Crystal record: Ga2AlBSb4 (Pm)

This crystal was built from Ga2AlBN4 (Pm; itself made from GaN by substitution) by replacing N by Sb.

How was it computed?
PBE: plane-wave DFT (VASP), gave the structure
MACE-MPA-0: machine-learned potential, relaxed for itself

Computing times, on virtual CPUs of a shared server
Method | k-points | One run
PBE (VASP) | 4×7×4 | 3.9 min on 1 CPU
MACE-MPA-0 | n/a | under 1 s on 1 CPU
One run is the wall time to compute the 8-atom cell from scratch, at fixed geometry with those k-points, plus any analysis of its bands, orbitals and charges, which differs between methods.

Where are the atoms?
data_Ga2AlBSb4
_symmetry_space_group_name_H-M 'Pm'
_symmetry_Int_Tables_number 6
_cell_length_a 6.979
_cell_length_b 4.198
_cell_length_c 7.336
_cell_angle_alpha 90
_cell_angle_beta 90.05
_cell_angle_gamma 90
loop_
_atom_site_label
_atom_site_fract_x
_atom_site_fract_y
_atom_site_fract_z
B1 0.5008 0.5 0.8366
Sb1 0.1667 0.5 0.832
Sb2 0.6101 0 0.6947
Sb3 0.1137 0 0.336
Sb4 0.6145 0.5 0.1352
Al1 0.0005 0 0.6786
Ga1 0.4964 0 0.3335
Ga2 0.9973 0.5 0.1534

Al has 4 Sb at 2.64 to 2.73 Å; Ga has 4 Sb at 2.62 to 2.76 Å; B has 4 Sb at 2.33 to 2.46 Å.

What does the calculation predict?
Formation energy (eV/atom): PBE gives 0.082, MACE-MPA-0 gives 0.051
Volume per atom (Å³): PBE gives 26.86, MACE-MPA-0 gives 26.75
Bulk modulus (GPa): MACE-MPA-0 gives 58

It has no band gap in PBE.

What is known of its stability?
At 0 K, MACE-MPA-0 finds no imaginary vibration in a supercell of 32 atoms. In PBE it is unstable against its elements.